Relaxed structures: GeTe

Films of GeTe were cut with (001), (100) or (110) faces. Each has the bulk's composition, and bare surfaces. The in-plane lattice was held at the bulk's, and all atoms relaxed.

GeTe (P4/m), relaxed in vdW-DF3-opt2 (Quantum ESPRESSO):
{"group": "P4/m", "cell": {"a": 11.171, "c": 3.994}, "sites": [["Ge", "4j", 0.083, 0.3127, 0], ["Ge", "4k", 0.1029, 0.5924, 0.5], ["Te", "4j", 0.2459, 0.4958, 0], ["Te", "4k", 0.1673, 0.8317, 0.5]]}

GeTe (P4/m), relaxed in MS2 (VASP):
{"group": "P4/m", "cell": {"a": 11.229, "c": 3.958}, "sites": [["Ge", "4j", 0.0782, 0.3023, 0], ["Ge", "4k", 0.0845, 0.5944, 0.5], ["Te", "4j", 0.2216, 0.4968, 0], ["Te", "4k", 0.1662, 0.8258, 0.5]]}

GeTe (P4/m), relaxed in AM05 (SIESTA):
{"group": "P4/m", "cell": {"a": 11.321, "c": 4.014}, "sites": [["Ge", "4j", 0.0808, 0.3067, 0], ["Ge", "4k", 0.091, 0.5958, 0.5], ["Te", "4j", 0.2288, 0.4979, 0], ["Te", "4k", 0.1662, 0.8295, 0.5]]}

The (001) surface of GeTe (P4/m), 9.9 Å film, relaxed in r2SCAN (our DFT code):
40
Lattice="11.4013 0 0 0 11.4013 0 0 0 20.9009" pbc="T T F"
Te 5.732 2.583 6.489
Te 2.583 5.669 6.489
Te 8.818 5.732 6.489
Te 5.669 8.818 6.489
Ge 7.63 0.759 6.696
Ge 0.759 3.772 6.696
Ge 10.642 7.63 6.696
Ge 3.772 10.642 6.696
Ge 4.515 1.192 8.32
Ge 10.209 4.515 8.32
Ge 1.192 6.887 8.32
Ge 6.887 10.209 8.32
Te 1.91 1.941 8.418
Te 9.46 1.91 8.418
Te 1.941 9.491 8.418
Te 9.491 9.46 8.418
Ge 7.958 0.93 10.45
Te 5.664 2.456 10.45
Ge 0.93 3.443 10.45
Te 2.456 5.737 10.45
Te 8.946 5.664 10.45
Ge 10.472 7.958 10.45
Te 5.737 8.946 10.45
Ge 3.443 10.472 10.45
Te 1.91 1.941 12.483
Te 9.46 1.91 12.483
Te 1.941 9.491 12.483
Te 9.491 9.46 12.483
Ge 4.515 1.192 12.581
Ge 10.209 4.515 12.581
Ge 1.192 6.887 12.581
Ge 6.887 10.209 12.581
Ge 7.63 0.759 14.205
Ge 0.759 3.772 14.205
Ge 10.642 7.63 14.205
Ge 3.772 10.642 14.205
Te 5.732 2.583 14.412
Te 2.583 5.669 14.412
Te 8.818 5.732 14.412
Te 5.669 8.818 14.412

The (001) surface of GeTe (P4/m), 9.9 Å film, relaxed in PBEsol (our DFT code):
40
Lattice="11.1298 0 0 0 11.1298 0 0 0 20.9009" pbc="T T F"
Te 5.627 2.638 6.569
Te 2.638 5.502 6.569
Te 8.491 5.627 6.569
Te 5.502 8.491 6.569
Ge 7.44 0.733 6.737
Ge 0.733 3.69 6.737
Ge 10.397 7.44 6.737
Ge 3.69 10.397 6.737
Ge 4.451 1.171 8.38
Te 1.812 1.808 8.429
Te 9.322 1.812 8.429
Ge 9.958 4.451 8.38
Ge 1.171 6.679 8.38
Te 1.808 9.318 8.429
Te 9.318 9.322 8.429
Ge 6.679 9.958 8.38
Ge 7.8 0.797 10.45
Te 5.628 2.459 10.45
Ge 0.797 3.329 10.45
Te 2.459 5.502 10.45
Te 8.671 5.628 10.45
Ge 10.333 7.8 10.45
Te 5.502 8.671 10.45
Ge 3.329 10.333 10.45
Ge 4.451 1.171 12.521
Te 1.812 1.808 12.472
Te 9.322 1.812 12.472
Ge 9.958 4.451 12.521
Ge 1.171 6.679 12.521
Te 1.808 9.318 12.472
Te 9.318 9.322 12.472
Ge 6.679 9.958 12.521
Ge 7.44 0.733 14.164
Ge 0.733 3.69 14.164
Ge 10.397 7.44 14.164
Ge 3.69 10.397 14.164
Te 5.627 2.638 14.332
Te 2.638 5.502 14.332
Te 8.491 5.627 14.332
Te 5.502 8.491 14.332

The (001) surface of GeTe (P4/m), 9.9 Å film, relaxed in vdW-DF3-opt2 (Quantum ESPRESSO):
40
Lattice="11.1708 0 0 0 11.1708 0 0 0 20.9009" pbc="T T F"
Te 5.673 2.734 6.556
Te 2.734 5.498 6.556
Te 8.437 5.673 6.556
Te 5.498 8.437 6.556
Ge 7.452 0.76 6.68
Ge 0.76 3.719 6.68
Ge 10.411 7.452 6.68
Ge 3.719 10.411 6.68
Ge 4.465 1.215 8.347
Ge 9.956 4.465 8.347
Ge 1.215 6.705 8.347
Ge 6.705 9.956 8.347
Te 1.802 1.831 8.416
Te 9.34 1.802 8.416
Te 9.369 9.34 8.416
Te 1.831 9.369 8.416
Ge 7.765 0.841 10.45
Te 5.61 2.557 10.45
Ge 0.841 3.406 10.45
Te 2.557 5.561 10.45
Te 8.614 5.61 10.45
Ge 10.33 7.765 10.45
Te 5.561 8.614 10.45
Ge 3.406 10.33 10.45
Te 1.802 1.831 12.485
Te 9.34 1.802 12.485
Te 9.369 9.34 12.485
Te 1.831 9.369 12.485
Ge 4.465 1.215 12.554
Ge 9.956 4.465 12.554
Ge 1.215 6.705 12.554
Ge 6.705 9.956 12.554
Ge 7.452 0.76 14.221
Ge 0.76 3.719 14.221
Ge 10.411 7.452 14.221
Ge 3.719 10.411 14.221
Te 5.673 2.734 14.345
Te 2.734 5.498 14.345
Te 8.437 5.673 14.345
Te 5.498 8.437 14.345

The (001) surface of GeTe (P4/m), 9.9 Å film, relaxed in AM05 (SIESTA):
40
Lattice="11.3179 0 0 0 11.3179 0 0 0 20.9009" pbc="T T F"
Te 5.687 2.599 6.46
Te 2.599 5.631 6.46
Te 8.719 5.687 6.46
Te 5.631 8.719 6.46
Ge 7.564 0.734 6.682
Ge 0.734 3.754 6.682
Ge 10.584 7.564 6.682
Ge 3.754 10.584 6.682
Ge 4.522 1.186 8.352
Te 1.863 1.863 8.4
Te 9.455 1.863 8.4
Ge 10.132 4.522 8.352
Ge 1.186 6.796 8.352
Te 1.863 9.455 8.4
Te 9.455 9.455 8.4
Ge 6.796 10.132 8.352
Ge 7.933 0.847 10.45
Te 5.708 2.491 10.45
Ge 0.847 3.385 10.45
Te 2.491 5.61 10.45
Te 8.826 5.708 10.45
Ge 10.471 7.933 10.45
Te 5.61 8.826 10.45
Ge 3.385 10.471 10.45
Ge 4.522 1.186 12.549
Te 1.863 1.863 12.5
Te 9.455 1.863 12.5
Ge 10.132 4.522 12.549
Ge 1.186 6.796 12.549
Te 1.863 9.455 12.5
Te 9.455 9.455 12.5
Ge 6.796 10.132 12.549
Ge 7.564 0.734 14.219
Ge 0.734 3.754 14.219
Ge 10.584 7.564 14.219
Ge 3.754 10.584 14.219
Te 5.687 2.599 14.441
Te 2.599 5.631 14.441
Te 8.719 5.687 14.441
Te 5.631 8.719 14.441

The (100) surface of GeTe (P4/m), 11.1 Å film, relaxed in r2SCAN (our DFT code):
16
Lattice="11.4013 0 0 0 4.0098 0 0 0 22.3724" pbc="T T F"
Ge 7.502 0 6.879
Ge 4.841 2.005 7.243
Te 2.11 2.005 7.484
Te 9.234 2.005 7.534
Te 5.654 0 8.929
Ge 0.943 0 8.953
Ge 10.414 2.005 10.043
Te 2.481 0 11.175
Te 8.92 0 11.197
Ge 0.987 2.005 12.33
Te 5.747 0 13.443
Ge 10.458 0 13.419
Te 2.167 2.005 14.838
Te 9.291 2.005 14.888
Ge 6.561 2.005 15.129
Ge 3.899 0 15.494

The (100) surface of GeTe (P4/m), 11.1 Å film, relaxed in PBEsol (our DFT code):
16
Lattice="11.1298 0 0 0 3.948 0 0 0 22.3724" pbc="T T F"
Ge 7.221 0 7.024
Te 2.06 1.974 7.494
Ge 4.8 1.974 7.451
Te 9.016 1.974 7.573
Ge 0.869 0 8.967
Te 5.517 0 9.189
Ge 10.194 1.974 10.062
Te 2.446 0 11.156
Te 8.684 0 11.216
Ge 0.936 1.974 12.31
Te 5.613 0 13.183
Ge 10.261 0 13.405
Te 2.113 1.974 14.8
Ge 6.33 1.974 14.922
Te 9.07 1.974 14.878
Ge 3.909 0 15.349

The (100) surface of GeTe (P4/m), 11.1 Å film, relaxed in vdW-DF3-opt2 (Quantum ESPRESSO):
16
Lattice="11.1708 0 0 0 3.9936 0 0 0 22.3724" pbc="T T F"
Ge 7.298 0 6.915
Te 2.032 1.997 7.434
Ge 4.789 1.997 7.358
Te 9.085 1.997 7.52
Ge 0.877 0 8.945
Te 5.561 0 9.091
Ge 10.175 1.997 10.083
Te 2.517 0 11.13
Te 8.654 0 11.242
Ge 0.996 1.997 12.289
Te 5.61 0 13.282
Ge 10.293 0 13.428
Te 2.086 1.997 14.852
Te 9.138 1.997 14.939
Ge 6.381 1.997 15.014
Ge 3.872 0 15.458

The (100) surface of GeTe (P4/m), 11.1 Å film, relaxed in AM05 (SIESTA):
16
Lattice="11.3179 0 0 0 4.0144 0 0 0 22.3724" pbc="T T F"
Ge 7.355 0 6.955
Ge 4.874 2.007 7.375
Te 2.11 2.007 7.452
Te 9.158 2.007 7.517
Ge 0.914 0 8.936
Te 5.606 0 9.118
Ge 10.356 2.007 10.032
Te 2.476 0 11.172
Te 8.842 0 11.2
Ge 0.962 2.007 12.341
Te 5.712 0 13.255
Ge 10.404 0 13.436
Te 2.16 2.007 14.855
Te 9.208 2.007 14.92
Ge 6.443 2.007 14.998
Ge 3.963 0 15.418

The (110) surface of GeTe (P4/m), 13.8 Å film, relaxed in r2SCAN (our DFT code):
28
Lattice="4.0098 0 0 0 16.1239 0 0 0 24.597" pbc="T T F"
Te 0 10.8 6.575
Te 0 5.88 6.741
Te 2.005 16.073 6.932
Ge 2.005 4.074 7.141
Ge 0 1.742 7.303
Ge 2.005 10.925 8.306
Ge 2.005 13.65 8.436
Ge 0 6.547 9.398
Te 2.005 8.334 9.608
Ge 2.005 3.913 9.786
Te 0 2.097 10.062
Te 0 14.132 10.246
Ge 0 11.42 10.591
Te 2.005 5.182 12.16
Te 2.005 10.942 12.437
Ge 0 4.704 14.006
Te 0 1.992 14.351
Te 0 14.027 14.535
Ge 2.005 12.211 14.811
Te 2.005 7.79 14.989
Ge 0 9.577 15.2
Ge 2.005 2.474 16.161
Ge 2.005 5.199 16.291
Ge 0 14.382 17.294
Ge 2.005 12.05 17.456
Te 2.005 0.051 17.665
Te 0 10.244 17.856
Te 0 5.324 18.022

The (110) surface of GeTe (P4/m), 13.8 Å film, relaxed in PBEsol (our DFT code):
28
Lattice="3.948 0 0 0 15.7399 0 0 0 24.597" pbc="T T F"
Te 0 10.729 6.653
Te 0 5.708 6.837
Te 1.974 15.703 7.001
Ge 1.974 3.868 7.215
Ge 0 1.74 7.525
Ge 1.974 10.673 8.414
Ge 1.974 13.352 8.533
Ge 0 6.287 9.494
Te 1.974 8.122 9.699
Ge 1.974 3.811 9.884
Te 0 1.983 10.274
Te 0 13.867 10.351
Ge 0 11.137 10.551
Te 1.974 5.177 12.201
Te 1.974 10.563 12.396
Ge 0 4.603 14.046
Te 0 1.873 14.246
Te 0 13.757 14.323
Ge 1.974 11.929 14.713
Te 1.974 7.618 14.898
Ge 0 9.453 15.103
Ge 1.974 2.387 16.064
Ge 1.974 5.067 16.183
Ge 0 14 17.072
Ge 1.974 11.872 17.382
Te 1.974 0.037 17.596
Te 0 10.032 17.76
Te 0 5.011 17.944

The (110) surface of GeTe (P4/m), 13.8 Å film, relaxed in vdW-DF3-opt2 (Quantum ESPRESSO):
28
Lattice="3.9936 0 0 0 15.7979 0 0 0 24.597" pbc="T T F"
Te 0 10.634 6.631
Te 0 5.913 6.806
Te 1.997 15.764 6.878
Ge 1.997 4.032 7.055
Ge 0 1.743 7.419
Ge 1.997 10.685 8.405
Ge 1.997 13.425 8.517
Ge 0 6.353 9.522
Ge 1.997 3.759 9.785
Te 1.997 8.184 9.809
Te 0 1.929 10.202
Te 0 13.983 10.35
Ge 0 11.239 10.609
Te 1.997 5.118 12.136
Te 1.997 10.68 12.461
Ge 0 4.559 13.988
Te 0 1.815 14.247
Te 0 13.869 14.395
Te 1.997 7.614 14.788
Ge 1.997 12.039 14.812
Ge 0 9.445 15.075
Ge 1.997 2.373 16.08
Ge 1.997 5.113 16.192
Ge 0 14.055 17.178
Ge 1.997 11.766 17.542
Te 1.997 0.034 17.719
Te 0 9.885 17.791
Te 0 5.164 17.966

The (110) surface of GeTe (P4/m), 13.8 Å film, relaxed in MS2 (VASP):
28
Lattice="3.9586 0 0 0 15.8786 0 0 0 24.597" pbc="T T F"
Te 0 10.576 6.609
Te 0 5.729 6.828
Te 1.979 15.842 7.067
Ge 1.979 3.912 7.271
Ge 0 1.762 7.488
Ge 1.979 10.669 8.36
Ge 1.979 13.372 8.429
Ge 0 6.327 9.473
Te 1.979 8.158 9.673
Ge 1.979 3.92 9.908
Te 0 2.09 10.223
Te 0 13.83 10.25
Ge 0 11.111 10.494
Te 1.979 5.257 12.226
Te 1.979 10.622 12.371
Ge 0 4.768 14.103
Te 0 2.049 14.347
Te 0 13.788 14.374
Ge 1.979 11.958 14.689
Te 1.979 7.721 14.924
Ge 0 9.552 15.124
Ge 1.979 2.507 16.168
Ge 1.979 5.21 16.237
Ge 0 14.117 17.109
Ge 1.979 11.966 17.326
Te 1.979 0.036 17.53
Te 0 10.149 17.769
Te 0 5.303 17.988

The (110) surface of GeTe (P4/m), 13.8 Å film, relaxed in AM05 (SIESTA):
28
Lattice="4.0144 0 0 0 16.006 0 0 0 24.597" pbc="T T F"
Te 0 10.826 6.557
Te 0 5.834 6.79
Te 2.007 15.979 6.92
Ge 2.007 3.988 7.182
Ge 0 1.766 7.421
Ge 2.007 10.825 8.326
Ge 2.007 13.56 8.437
Ge 0 6.43 9.476
Te 2.007 8.274 9.669
Ge 2.007 3.886 9.861
Te 0 2.044 10.203
Te 0 14.056 10.276
Ge 0 11.31 10.515
Te 2.007 5.251 12.209
Te 2.007 10.755 12.388
Ge 0 4.696 14.082
Te 0 1.95 14.321
Te 0 13.962 14.394
Ge 2.007 12.12 14.736
Te 2.007 7.732 14.928
Ge 0 9.576 15.121
Ge 2.007 2.446 16.16
Ge 2.007 5.181 16.271
Ge 0 14.24 17.176
Ge 2.007 12.018 17.415
Te 2.007 0.027 17.677
Te 0 10.172 17.807
Te 0 5.18 18.04
